Relaxed structures from a DFT study of interstitial H in MgAl2O4 (Fd-3m)

They can include metastable forms and reference structures, such as a clean host or a free molecule. Learned potentials proposed many of the starting structures, and made any amorphous part.

A periodic cell (Al52HMg26O104, atomic moments summing to 0.7 μB), relaxed in r2SCAN:
183
Lattice="12.1271 4.0424 0 4.0424 0 12.1271 0 -12.1271 4.0424" pbc="T T T"
Mg 9.092 1.01 1.01
O 1.913 -2.129 1.914
O 9.998 -2.129 1.918
O 4.151 0.109 1.911
O 12.239 0.113 1.914
Al 2.023 -4.041 2.023
Al 8.085 -2.019 2.023
Al 6.063 0 2.022
Al 12.128 2.022 2.02
O 3.933 -4.152 2.133
O 6.173 -1.911 2.132
O 7.975 -0.11 2.134
O 10.214 2.126 2.13
Mg 7.071 -5.052 3.029
Mg 3.034 -1.01 3.033
Mg 11.119 -1.007 3.034
O 6.169 -8.198 3.929
O 3.932 -5.954 3.933
O 12.013 -5.959 3.928
O 2.131 -4.153 3.934
O 10.211 -4.157 3.929
O 7.975 -1.912 3.934
O 6.173 -0.111 3.934
O 12.016 2.129 3.932
Al 8.079 -8.089 4.038
Al 2.022 -6.065 4.041
Al 10.099 -6.07 4.03
Al 4.042 -4.043 4.043
Al 12.127 -4.044 4.034
Al 6.063 -2.021 4.043
Al 8.084 -0.001 4.044
Al 10.104 2.02 4.042
O 1.915 -7.975 4.148
O 9.99 -7.982 4.146
O 8.186 -6.179 4.145
O 12.239 -2.129 4.149
O 4.151 -10.217 4.152
O 5.952 -3.933 4.152
O 4.152 -2.132 4.153
O 1.913 0.106 4.154
O 9.995 0.109 4.154
O 8.194 1.91 4.153
Mg 5.051 -7.077 5.049
Mg 1.01 -11.116 5.053
Mg 9.096 -3.033 5.052
Mg 5.054 1.01 5.054
Mg 13.14 1.011 5.052
O 8.186 -7.982 5.948
O 9.977 -6.192 5.935
O 12.229 -3.941 5.925
O 5.954 -10.218 5.953
O 1.91 -6.177 5.956
O 4.151 -3.933 5.954
O 5.953 -2.132 5.954
O 8.195 0.109 5.954
O 9.996 1.912 5.953
Al 4.043 -10.107 6.065
Al 2.021 -8.086 6.064
Al 10.099 -8.096 6.058
Al 8.072 -6.07 6.057
Al 6.061 -4.043 6.062
Al 4.042 -2.021 6.063
Al 12.128 -2.021 6.064
Al 2.021 0 6.063
Al 10.107 0.001 6.064
Al 8.086 2.021 6.064
O 2.129 -9.994 6.176
O 3.936 -8.197 6.172
O 12.013 -8.196 6.17
O 6.167 -5.955 6.172
O 7.971 -4.155 6.167
O 2.132 -1.912 6.174
O 10.219 -1.913 6.176
O 3.933 -0.109 6.173
O 12.018 -0.106 6.171
Mg 11.08 -5.092 7.037
Mg 7.072 -9.099 7.075
Mg 3.032 -5.054 7.075
Mg 7.074 -1.009 7.073
O 3.936 -9.999 7.975
O 2.158 -8.188 7.983
O 10.209 -8.198 7.972
O 7.971 -5.957 7.97
O 6.171 -4.152 7.973
O 3.934 -1.909 7.974
O 12.027 -1.882 7.983
O 10.214 -0.105 7.973
Al 2.02 -10.106 8.085
Al 4.051 -8.085 8.087
Al 12.126 -8.094 8.085
Al 6.063 -6.064 8.085
Al 8.075 -4.042 8.083
H 12.104 -4.022 8.087
Al 10.106 -2.02 8.084
Al 4.044 0.001 8.082
Al 12.129 0.01 8.085
Al 14.151 2.024 8.085
O 5.956 -7.975 8.196
O 4.156 -6.17 8.199
O 12.228 -6.201 8.187
O 9.967 -3.94 8.185
O 8.191 -2.127 8.195
O 5.955 0.112 8.193
O 14.045 0.114 8.198
O 12.239 1.915 8.195
Mg 9.094 -7.073 9.094
Mg 5.055 -3.028 9.095
Mg 13.177 -2.996 9.132
Mg 9.094 1.011 9.094
O 4.155 -7.971 10.002
O 12.237 -7.978 9.999
O 5.96 -6.171 9.998
O 14.035 -6.171 9.994
O 8.19 -3.93 9.998
O 9.998 -2.133 9.993
O 4.153 0.11 9.993
O 12.241 0.113 10
O 14.04 1.917 9.997
Al 6.065 -8.084 10.108
Al 4.054 -6.057 10.112
Al 12.126 -6.063 10.105
Al 10.105 -4.042 10.105
Al 8.084 -2.02 10.105
Al 6.064 0.001 10.105
Al 14.156 0.012 10.111
Al 12.127 2.022 10.107
O 6.174 -9.995 10.215
O 7.976 -8.194 10.216
O 10.217 -5.95 10.213
O 3.941 -4.145 10.222
O 12.025 -4.143 10.244
O 6.173 -1.909 10.217
O 14.277 -1.892 10.234
O 7.976 -0.109 10.216
O 10.215 2.13 10.214
Mg 3.031 -9.094 11.117
Mg 11.115 -9.096 11.117
Mg 7.076 -5.05 11.121
Mg 11.117 -1.01 11.116
Mg 15.163 3.033 11.117
O 7.975 -9.995 12.016
O 6.175 -8.194 12.018
O 14.259 -8.193 12.016
O 12.015 -5.955 12.02
O 3.94 -5.948 12.024
O 10.212 -4.152 12.021
O 7.977 -1.91 12.017
O 6.174 -0.108 12.017
O 14.264 -0.102 12.024
O 12.015 2.129 12.016
Al 6.065 -10.105 12.126
Al 8.085 -8.084 12.127
Al 10.106 -6.062 12.128
Al 4.048 -4.038 12.132
Al 12.127 -4.04 12.136
Al 6.066 -2.019 12.129
Al 14.155 -2.014 12.139
Al 8.085 0 12.127
Al 10.104 2.019 12.126
O 4.153 -10.215 12.236
O 9.995 -7.974 12.235
O 8.195 -6.173 12.237
O 5.958 -3.929 12.24
O 14.043 -3.927 12.24
O 4.155 -2.128 12.239
O 12.241 -2.124 12.241
O 9.996 0.109 12.237
Mg 5.057 -7.075 13.139
Mg 13.135 -7.077 13.135
Mg 9.094 -3.03 13.139
O 5.954 -10.215 14.037
O 8.193 -7.975 14.037
O 9.995 -6.174 14.039
O 12.237 -3.931 14.04
Al 4.042 -10.108 14.146
Al 10.104 -8.086 14.146
Al 8.085 -6.063 14.148
Al 14.149 -4.042 14.148
O 3.933 -8.196 14.256
O 12.015 -8.197 14.256
O 6.174 -5.952 14.258
O 14.256 -5.955 14.252
Mg 7.075 -9.096 15.158

A periodic cell (Al24HMg12O48, charge -1), relaxed in r2SCAN:
85
Lattice="-8.0847 -4.0424 4.0424 -4.0424 4.0424 8.0847 -4.0424 8.0847 -4.0424" pbc="T T T"
Al -4.015 6.058 -2.016
Al -6.029 8.068 -2.018
O -5.921 6.172 -1.901
O -9.983 3.932 -0.09
O -4.108 6.18 -0.101
O -5.914 7.984 -0.101
Al -2.011 1.941 -0.047
Al -8.067 4.06 0.018
Al -6.026 6.082 0.004
O -3.865 1.853 0.07
O -6.147 4.198 0.087
O -7.96 5.988 0.105
Mg -11.11 5.053 1.019
Mg -7.042 9.099 1.012
Mg -7.082 1.104 1.181
O -3.878 0.106 1.943
O -10.215 1.891 1.901
O -2.069 1.883 1.904
O -5.69 2.219 1.931
O -7.95 4.195 1.901
O -6.148 5.987 1.905
Al -3.916 2.073 1.973
Al -5.971 4.074 1.976
Al -8.072 6.076 2.013
O -12.208 3.927 2.141
O -4.011 4.017 2.124
O -9.983 6.184 2.119
O -8.218 8.008 2.103
O -8.245 -0.142 2.151
Mg -5.057 -0.969 3.05
H -7.392 2.081 3.053
Mg -9.026 2.972 3.065
Mg -5.003 7.063 3.052
O -8.204 -1.939 3.937
O -10.123 -0.282 3.874
Al -6 2.04 3.903
O -4.103 2.142 3.915
O -5.905 3.945 3.878
O -8.184 6.186 3.922
O -9.989 8 3.921
Al -3.996 4.07 4.029
Al -10.092 6.07 4.047
Al -8.086 8.094 4.029
Al -8.215 0.002 4.078
O -6.259 0.159 4.112
Al -12.084 4.043 4.058
O -6.177 8.183 4.135
O -7.974 9.998 4.134
O -10.189 4.174 4.168
O -11.996 5.96 4.178
O -8.813 1.683 4.478
Mg -10.877 1.107 5
Mg -7.095 4.994 5.023
Mg -11.101 9.093 5.08
O -6.286 1.947 5.834
O -7.988 8.183 5.929
O -7.964 0.036 6.035
Al -6.103 0.009 6.041
O -3.923 4.121 5.969
O -12.015 4.187 5.977
O -10.196 5.978 5.978
Al -8.215 1.984 6.13
Al -10.121 4.068 6.139
Al -12.106 6.076 6.095
O -5.954 6.086 6.127
Al -6.089 8.028 6.051
Al -14.145 8.08 6.096
O -8.229 3.916 6.201
O -14.02 6.174 6.191
O -12.226 7.982 6.197
O -10.143 2.218 6.401
Mg -5.088 2.98 7.019
Mg -9.106 -1.033 7.128
Mg -9.051 7.066 7.125
O -8.203 2.133 8.03
O -12.218 6.184 8.004
O -9.995 4.001 8.098
Al -8.093 4.035 8.126
Al -14.131 6.057 8.101
Al -10.135 2.075 8.191
O -6.153 4.094 8.196
O -10.19 0.119 8.25
O -12.027 1.915 8.272
O -10.222 1.911 10.061
Al -12.146 2.001 10.134

A periodic cell (Al24HMg12O48, charge -1), relaxed in r2SCAN:
85
Lattice="-8.0847 -4.0424 4.0424 -4.0424 4.0424 8.0847 -4.0424 8.0847 -4.0424" pbc="T T T"
Al -4.002 6.126 -1.989
O -5.941 6.208 -1.922
O -9.991 3.959 -0.158
Al -8.038 4.032 -0.112
O -4.161 6.215 -0.088
O -5.964 7.982 -0.112
Al -2.01 2.02 -0.034
O -6.088 4.168 0.019
Al -6.063 6.062 -0.009
O -3.918 1.91 0.082
O -7.955 5.946 0.102
Mg -7.089 1.043 0.981
Mg -11.08 5.058 1.013
Mg -7.091 9.061 1.029
O -7.909 3.963 1.647
O -3.92 0.102 1.887
O -2.116 1.912 1.888
O -10.166 1.99 1.927
O -6.194 5.895 1.947
Al -10.091 0.046 2.022
Al -2.013 0.01 2.009
Al -4.019 2.01 1.998
Al -6.05 3.986 1.965
Al -10.075 8.07 2.036
O -8.178 -0.103 2.119
O -5.912 2.09 2.115
O -4.127 3.914 2.096
O -12.234 3.969 2.134
Al -8.072 5.897 2.121
O -9.941 6.12 2.2
O -8.175 7.929 2.172
Mg -5.032 -1.02 3.023
Mg -5.096 7.074 3.05
Mg -9.001 3.159 3.063
H -8.08 4.604 3.521
O -8.174 -1.917 3.918
O -9.97 -0.111 3.926
O -4.114 2.102 3.909
O -5.867 3.89 3.922
O -10.055 8.051 3.912
Al -8.06 -0.002 4.033
Al -6.034 2.01 4.036
Al -4.023 4.035 4.014
O -7.947 1.888 4.142
Al -12.141 4.061 4.057
Al -10.081 6.095 4.113
Al -8.099 8.186 4.08
O -6.141 0.082 4.163
O -10.287 4.15 4.193
O -12.03 5.967 4.159
O -6.162 8.255 4.168
O -7.96 10.059 4.161
O -8.265 6.449 4.278
Mg -11.113 1.018 5.019
Mg -7.123 5.033 4.95
Mg -11.123 9.143 5.054
O -7.955 0.092 5.941
O -6.145 1.905 5.943
O -3.925 4.162 5.931
Al -8.07 2.021 6.045
O -12.068 4.142 5.963
O -10.274 5.946 5.995
Al -12.161 6.044 6.045
O -7.932 8.329 6.022
Al -10.127 4.037 6.063
O -5.951 6.176 6.143
O -12.245 7.984 6.12
O -9.991 2.122 6.161
O -8.195 3.926 6.179
O -14.066 6.186 6.151
Mg -9.031 7.065 6.976
Mg -9.088 -1.008 7.063
Mg -5.047 3.054 7.051
O -12.246 6.154 7.9
O -8.199 2.138 7.959
O -10.006 3.933 7.969
Al -10.107 2.03 8.066
Al -8.084 4.048 8.06
Al -14.125 6.108 8.093
O -10.212 0.117 8.171
O -12.013 1.918 8.172
O -6.164 4.156 8.178
O -10.21 1.919 9.973
Al -10.116 0.005 10.081
Al -12.131 2.027 10.081

A periodic cell (Al24HMg12O48, charge +1), relaxed in HSE06:
85
Lattice="-8.0847 -4.0424 4.0424 -4.0424 4.0424 8.0847 -4.0424 8.0847 -4.0424" pbc="T T T"
Al -4.034 6.059 -2.033
O -5.944 6.173 -1.914
O -9.961 3.907 -0.138
O -4.132 6.18 -0.124
O -5.934 7.976 -0.11
Al -2.031 2.029 -0.004
Al -8.067 4.041 -0.003
Al -6.036 6.068 -0.018
O -3.929 1.908 0.121
O -6.166 4.165 0.117
O -7.975 5.96 0.14
Mg -11.196 4.931 0.84
Mg -7.067 1.012 1.016
Mg -7.08 9.081 1.006
O -3.926 0.109 1.919
O -10.214 1.912 1.891
O -2.125 1.91 1.914
O -7.971 4.182 1.918
O -6.112 5.959 1.908
Al -2.021 0.003 2.021
Al -4.034 2.016 2.03
Al -6.034 4.031 2.02
Al -7.938 6.058 2.022
O -8.199 -0.104 2.125
O -5.949 2.136 2.132
O -12.226 3.933 2.123
O -4.139 3.927 2.137
O -10.252 6.167 2.118
O -8.235 7.913 2.105
H -11.137 6.146 2.549
Mg -5.051 -1.003 3.039
Mg -9.095 3.034 3.027
Mg -5.008 7.092 3.037
O -8.211 -1.896 3.918
O -10.002 -0.105 3.928
O -4.154 2.131 3.941
O -5.95 3.938 3.927
O -8.2 6.158 3.889
O -9.981 7.954 3.922
Al -8.096 0.011 4.036
Al -6.067 2.03 4.033
Al -12.108 4.042 4.035
Al -8.08 8.101 4.034
Al -4.045 4.046 4.052
O -11.971 5.979 4.099
O -6.182 8.186 4.13
O -7.971 10 4.128
O -6.182 0.115 4.162
O -7.975 1.918 4.156
O -10.191 4.178 4.163
Al -10.034 6.065 4.185
Mg -11.108 9.098 5.044
Mg -11.113 1.013 5.055
Mg -7.065 5.046 5.056
O -12.003 4.178 5.936
O -7.975 8.19 5.933
O -7.985 0.12 5.963
O -6.181 1.925 5.952
O -3.928 4.159 5.967
O -10.202 5.962 5.999
Al -6.078 0.068 6.054
Al -8.101 2.035 6.064
Al -10.1 4.031 6.084
Al -12.125 6.072 6.07
O -10.004 2.137 6.181
O -8.196 3.941 6.179
O -14.024 6.163 6.152
O -5.96 6.183 6.166
O -12.221 7.972 6.167
Mg -9.153 -0.975 7.082
Mg -5.065 3.041 7.063
Mg -9.07 7.092 7.105
O -8.191 2.135 7.974
O -9.993 3.932 7.982
O -12.228 6.171 7.972
Al -10.101 2.03 8.099
Al -8.079 4.043 8.093
Al -14.135 6.047 8.068
O -10.226 0.125 8.209
O -12.01 1.914 8.202
O -6.165 4.158 8.199
O -10.211 1.911 10.008
Al -10.098 -0.001 10.093
Al -12.129 2.031 10.098
Al -14.146 4.044 10.102

A periodic cell (Al24HMg12O48, net moment 1 μB), relaxed in HSE06:
85
Lattice="-8.0847 -4.0424 4.0424 -4.0424 4.0424 8.0847 -4.0424 8.0847 -4.0424" pbc="T T T"
Al -2.023 4.046 -2.023
Al -4.041 6.073 -2.02
O -5.956 6.182 -1.909
O -9.996 3.941 -0.108
O -4.151 6.179 -0.112
O -5.926 7.991 -0.103
Al -2.027 2.019 -0.005
Al -8.082 4.042 0.002
Al -6.066 6.073 0
O -3.934 1.914 0.105
O -6.169 4.157 0.111
O -7.983 5.934 0.1
Mg -7.074 1.01 1.011
Mg -11.118 5.06 1.009
Mg -7.036 9.136 1.046
O -3.944 0.101 1.88
O -10.214 1.917 1.916
O -2.137 1.91 1.91
O -7.973 4.157 1.916
O -6.177 5.964 1.907
Al -2.025 0.004 2.021
Al -4.046 2.02 2.02
Al -6.065 4.046 2.019
Al -8.084 6.073 2.018
O -8.2 -0.111 2.126
O -5.953 2.129 2.132
O -12.235 3.939 2.128
O -4.157 3.936 2.123
O -9.993 6.183 2.128
O -8.186 7.991 2.158
Mg -5.091 -1.046 2.992
Mg -9.094 3.038 3.033
Mg -5.056 7.084 3.028
O -8.202 -1.914 3.928
O -10.002 -0.11 3.93
O -4.145 2.16 3.939
O -5.961 3.936 3.927
O -8.197 6.179 3.933
O -9.999 7.982 3.933
Al -8.099 0 4.04
H -4.069 0.026 4.044
Al -6.065 2.021 4.039
Al -12.117 4.051 4.041
Al -4.048 4.053 4.036
Al -10.104 6.073 4.043
O -6.205 0.101 4.141
Al -8.086 8.093 4.052
O -7.979 1.914 4.151
O -10.213 4.161 4.151
O -12.014 5.964 4.153
O -6.172 8.204 4.154
O -7.973 10.007 4.156
Mg -11.121 1.012 5.048
Mg -7.079 5.055 5.048
Mg -11.118 9.103 5.051
O -6.174 1.91 5.947
O -7.98 0.111 5.953
O -12.015 4.161 5.955
O -3.938 4.153 5.95
O -10.211 5.959 5.954
O -7.976 8.203 5.956
Al -6.063 0.004 6.06
Al -8.09 2.02 6.058
Al -10.108 4.046 6.062
Al -12.115 6.073 6.067
O -10.001 2.134 6.165
O -8.197 3.932 6.167
O -14.02 6.192 6.191
O -5.962 6.176 6.168
O -12.235 7.983 6.173
Mg -9.098 -1.01 7.072
Mg -5.055 3.032 7.071
Mg -9.094 7.08 7.075
O -8.2 2.129 7.967
O -10.001 3.932 7.969
O -12.231 6.181 7.98
Al -10.113 2.02 8.07
Al -8.087 4.042 8.071
Al -14.145 6.073 8.096
O -10.219 0.11 8.189
O -12.026 1.913 8.186
O -6.174 4.153 8.189
O -10.237 1.901 9.975
Al -10.107 0.004 10.104
Al -12.142 2.02 10.099

A periodic cell (Al24HMg12O48, charge -1), relaxed in HSE06:
85
Lattice="-8.0847 -4.0424 4.0424 -4.0424 4.0424 8.0847 -4.0424 8.0847 -4.0424" pbc="T T T"
Al -4.041 6.071 -2.026
O -5.958 6.177 -1.914
O -10.006 3.906 -0.119
O -4.134 6.156 -0.131
O -5.84 7.973 -0.121
Al -2.021 2.022 -0.006
Al -8.081 4.007 0.003
Al -6.078 6.072 -0.008
O -3.915 1.937 0.088
O -6.161 4.129 0.117
O -7.98 5.833 0.102
Mg -7.136 9.035 0.949
Mg -7.067 1.006 1.018
Mg -11.108 5.062 0.986
O -3.923 0.116 1.791
O -10.215 1.908 1.904
O -2.133 1.915 1.913
O -7.967 4.13 1.923
O -6.185 5.965 1.899
Al -2.027 0.003 2.022
Al -4.037 2.019 2.034
Al -6.064 4.046 2.02
Al -8.091 6.074 2.006
O -8.21 -0.096 2.131
O -5.943 2.125 2.141
O -12.213 3.927 2.101
O -4.162 3.964 2.113
O -9.997 6.178 2.125
O -8.203 7.973 2.248
Mg -9.101 3.034 3.029
Mg -5.064 7.086 3.021
Mg -4.995 -0.942 3.09
O -8.211 -1.9 3.936
O -10.001 -0.102 3.93
O -4.145 2.265 3.936
O -5.97 3.963 3.922
H -4.055 0.014 4.041
Al -6.049 2.017 4.046
Al -12.103 4.034 4.024
Al -4.05 4.088 4.035
Al -10.111 6.07 4.044
O -8.216 6.154 3.951
O -10.027 7.968 3.956
Al -8.115 0.018 4.058
O -10.216 4.152 4.15
O -12.007 5.951 4.145
Al -8.104 8.075 4.068
O -6.297 0.116 4.158
O -7.998 1.939 4.17
O -6.177 8.189 4.162
O -7.982 9.994 4.163
Mg -11.114 1.019 5.051
Mg -7.076 5.06 5.055
Mg -11.141 9.104 5.061
O -8.004 0.125 5.982
O -6.169 1.914 5.95
O -12.009 4.147 5.95
O -3.926 4.19 5.96
Al -12.146 6.049 6.048
O -10.224 5.95 5.955
O -7.977 8.195 5.954
Al -6.061 0.003 6.056
Al -8.09 2.023 6.064
Al -10.111 4.047 6.064
O -10.002 2.144 6.177
O -8.197 3.941 6.169
O -14.061 6.153 6.151
O -5.951 6.186 6.168
O -12.246 7.947 6.164
Mg -9.109 -1.01 7.096
Mg -5.031 3.032 7.06
Mg -9.097 7.075 7.068
O -8.19 2.143 7.959
O -9.996 3.947 7.961
O -12.245 6.152 7.967
Al -10.093 2.046 8.1
Al -8.069 4.06 8.055
Al -14.164 6.049 8.066
O -10.209 0.148 8.2
O -12.013 1.941 8.199
O -6.146 4.166 8.166
O -10.197 1.94 10.015
Al -10.107 0.005 10.104
Al -12.112 2.046 10.119
Al -14.148 4.047 10.101

A periodic cell (Al24HMg12O48, charge +1), relaxed in DD-RSH-CAM:
85
Lattice="-8.0847 -4.0424 4.0424 -4.0424 4.0424 8.0847 -4.0424 8.0847 -4.0424" pbc="T T T"
Al -4.034 6.059 -2.032
O -5.94 6.176 -1.911
O -9.964 3.906 -0.14
O -4.135 6.183 -0.127
O -5.93 7.971 -0.115
Al -2.031 2.028 -0.005
Al -8.07 4.041 -0.002
Al -6.033 6.067 -0.018
O -3.925 1.906 0.124
O -6.17 4.168 0.12
O -7.969 5.957 0.144
Mg -11.2 4.931 0.841
Mg -7.067 1.012 1.016
Mg -7.079 9.082 1.004
O -3.922 0.113 1.914
O -10.218 1.909 1.889
O -2.129 1.908 1.91
O -7.965 4.186 1.916
O -6.113 5.955 1.905
Al -2.021 0.003 2.02
Al -4.033 2.017 2.029
Al -6.032 4.03 2.02
Al -7.928 6.057 2.021
O -8.203 -0.108 2.128
O -5.945 2.139 2.135
O -12.23 3.929 2.125
O -4.141 3.924 2.14
O -10.258 6.174 2.124
O -8.239 7.907 2.108
H -11.125 6.148 2.548
Mg -5.05 -1.003 3.039
Mg -9.094 3.034 3.028
Mg -5.009 7.092 3.037
O -8.214 -1.896 3.914
O -9.998 -0.11 3.925
O -4.157 2.135 3.937
O -5.946 3.934 3.924
O -8.208 6.16 3.884
O -9.977 7.95 3.92
Al -8.095 0.009 4.036
Al -6.066 2.03 4.032
Al -12.109 4.043 4.035
Al -8.08 8.1 4.036
Al -4.044 4.046 4.051
O -11.969 5.975 4.102
O -6.186 8.191 4.133
O -7.969 9.995 4.132
O -6.185 0.119 4.166
O -7.971 1.914 4.159
O -10.194 4.182 4.167
Al -10.038 6.065 4.186
Mg -11.11 9.098 5.046
Mg -11.111 1.013 5.054
Mg -7.064 5.045 5.056
O -6.184 1.921 5.949
O -11.999 4.181 5.934
O -7.971 8.193 5.931
O -7.981 0.125 5.959
O -3.926 4.162 5.963
O -10.206 5.959 5.992
Al -6.079 0.071 6.054
Al -8.101 2.036 6.065
Al -10.099 4.031 6.085
Al -12.127 6.072 6.072
O -9.999 2.141 6.184
O -8.199 3.938 6.182
O -14.021 6.167 6.157
O -5.956 6.186 6.168
O -12.226 7.968 6.172
Mg -9.155 -0.973 7.081
Mg -5.066 3.04 7.063
Mg -9.072 7.091 7.105
O -8.194 2.139 7.971
O -9.99 3.929 7.978
O -12.234 6.175 7.969
Al -10.101 2.03 8.099
Al -8.079 4.044 8.092
Al -14.136 6.048 8.069
O -10.229 0.128 8.212
O -12.007 1.911 8.206
O -6.168 4.161 8.202
O -10.214 1.908 10.004
Al -10.099 -0.001 10.093
Al -12.129 2.03 10.098
Al -14.145 4.044 10.103

A periodic cell (Al24HMg12O48, net moment 1 μB), relaxed in DD-RSH-CAM:
85
Lattice="-8.0847 -4.0424 4.0424 -4.0424 4.0424 8.0847 -4.0424 8.0847 -4.0424" pbc="T T T"
Al -2.022 4.047 -2.024
Al -4.042 6.073 -2.02
O -5.952 6.188 -1.905
O -9.992 3.938 -0.112
O -4.151 6.181 -0.117
O -5.929 7.984 -0.11
Al -2.026 2.02 -0.004
Al -8.083 4.045 0.001
Al -6.061 6.068 -0.001
O -3.929 1.912 0.105
O -6.175 4.159 0.116
O -7.975 5.934 0.109
Mg -7.073 1.01 1.012
Mg -11.118 5.062 1.008
Mg -7.033 9.14 1.049
O -3.937 0.109 1.883
O -10.218 1.913 1.909
O -2.141 1.905 1.906
O -7.969 4.158 1.909
O -6.183 5.959 1.902
Al -2.021 0.004 2.017
Al -4.045 2.025 2.014
Al -6.065 4.047 2.019
Al -8.085 6.068 2.024
O -8.204 -0.116 2.13
O -5.947 2.133 2.137
O -12.236 3.935 2.131
O -4.161 3.935 2.129
O -9.99 6.188 2.132
O -8.193 7.984 2.156
Mg -5.093 -1.051 2.989
Mg -9.096 3.041 3.033
Mg -5.057 7.083 3.027
O -8.206 -1.907 3.922
O -9.993 -0.114 3.925
O -4.154 2.159 3.93
O -5.955 3.934 3.923
O -8.201 6.181 3.933
O -9.996 7.977 3.933
Al -8.092 0.002 4.04
H -4.069 0.026 4.044
Al -6.071 2.025 4.04
Al -12.124 4.049 4.04
Al -4.047 4.048 4.038
Al -10.104 6.073 4.043
Al -8.086 8.091 4.046
O -6.202 0.108 4.147
O -7.98 1.912 4.155
O -10.223 4.164 4.155
O -12.009 5.958 4.159
O -6.176 8.209 4.157
O -7.968 10 4.16
Mg -11.12 1.01 5.047
Mg -7.079 5.053 5.05
Mg -11.118 9.104 5.051
O -7.979 0.116 5.949
O -6.178 1.905 5.943
O -3.934 4.155 5.947
O -7.971 8.207 5.946
O -12.012 4.166 5.951
O -10.218 5.956 5.951
Al -6.068 0.004 6.064
Al -8.089 2.02 6.058
Al -10.108 4.047 6.062
Al -12.118 6.075 6.067
O -9.997 2.138 6.172
O -8.202 3.929 6.177
O -14.019 6.196 6.192
O -5.955 6.18 6.172
O -12.239 7.981 6.177
Mg -9.097 -1.011 7.072
Mg -5.054 3.031 7.072
Mg -9.094 7.083 7.073
O -8.205 2.136 7.963
O -9.997 3.926 7.965
O -12.234 6.187 7.977
Al -10.113 2.018 8.072
Al -8.086 4.044 8.078
Al -14.144 6.075 8.093
O -10.223 0.113 8.193
O -12.023 1.906 8.188
O -6.177 4.158 8.19
O -10.238 1.897 9.973
Al -10.108 0.004 10.104
Al -12.139 2.018 10.098

A periodic cell (Al24HMg12O48, charge -1), relaxed in DD-RSH-CAM:
85
Lattice="-8.0847 -4.0424 4.0424 -4.0424 4.0424 8.0847 -4.0424 8.0847 -4.0424" pbc="T T T"
Al -4.04 6.07 -2.027
O -5.954 6.18 -1.91
O -10.002 3.904 -0.122
O -4.134 6.159 -0.136
O -5.837 7.967 -0.128
Al -2.02 2.023 -0.007
Al -8.081 4.013 0.004
Al -6.074 6.07 -0.008
O -3.91 1.934 0.087
O -6.163 4.13 0.121
O -7.972 5.833 0.11
Mg -7.136 9.035 0.948
Mg -7.068 1.006 1.018
Mg -11.109 5.062 0.987
O -3.916 0.123 1.789
O -10.217 1.905 1.902
O -2.137 1.912 1.909
O -7.964 4.131 1.921
O -6.188 5.962 1.896
Al -2.024 0.004 2.019
Al -4.038 2.022 2.03
Al -6.064 4.046 2.02
Al -8.091 6.071 2.01
O -8.213 -0.101 2.133
O -5.94 2.128 2.144
O -12.214 3.922 2.104
O -4.166 3.964 2.115
O -9.994 6.182 2.129
O -8.21 7.967 2.25
Mg -9.101 3.035 3.031
Mg -5.063 7.087 3.022
Mg -4.995 -0.942 3.09
O -8.214 -1.898 3.931
O -9.993 -0.104 3.926
O -4.153 2.265 3.928
O -5.968 3.963 3.918
H -4.054 0.014 4.041
Al -6.054 2.021 4.046
Al -12.107 4.035 4.025
Al -4.05 4.082 4.034
Al -10.111 6.069 4.045
O -8.221 6.158 3.952
O -10.023 7.963 3.955
Al -8.11 0.017 4.057
Al -8.103 8.077 4.063
O -6.299 0.123 4.165
O -7.999 1.935 4.175
O -10.223 4.155 4.154
O -12.005 5.949 4.15
O -6.179 8.194 4.165
O -7.977 9.992 4.166
Mg -11.114 1.017 5.048
Mg -7.078 5.058 5.055
Mg -11.14 9.104 5.061
O -6.173 1.911 5.946
O -12.006 4.152 5.948
O -7.973 8.197 5.946
O -8.004 0.13 5.978
O -3.923 4.192 5.956
O -10.225 5.946 5.953
Al -12.144 6.051 6.05
Al -6.064 0.004 6.059
Al -8.092 2.023 6.064
Al -10.112 4.047 6.065
O -10 2.148 6.179
O -8.201 3.938 6.177
O -14.055 6.158 6.158
O -5.949 6.19 6.17
O -12.249 7.946 6.167
Mg -9.109 -1.01 7.095
Mg -5.032 3.032 7.061
Mg -9.095 7.076 7.068
O -8.195 2.145 7.957
O -9.994 3.941 7.958
O -12.247 6.161 7.965
Al -10.095 2.044 8.098
Al -8.07 4.059 8.06
Al -14.162 6.051 8.069
O -10.213 0.15 8.204
O -12.011 1.932 8.201
O -6.15 4.171 8.166
O -10.204 1.936 10.008
Al -10.107 0.005 10.104
Al -12.114 2.043 10.117
Al -14.147 4.047 10.099
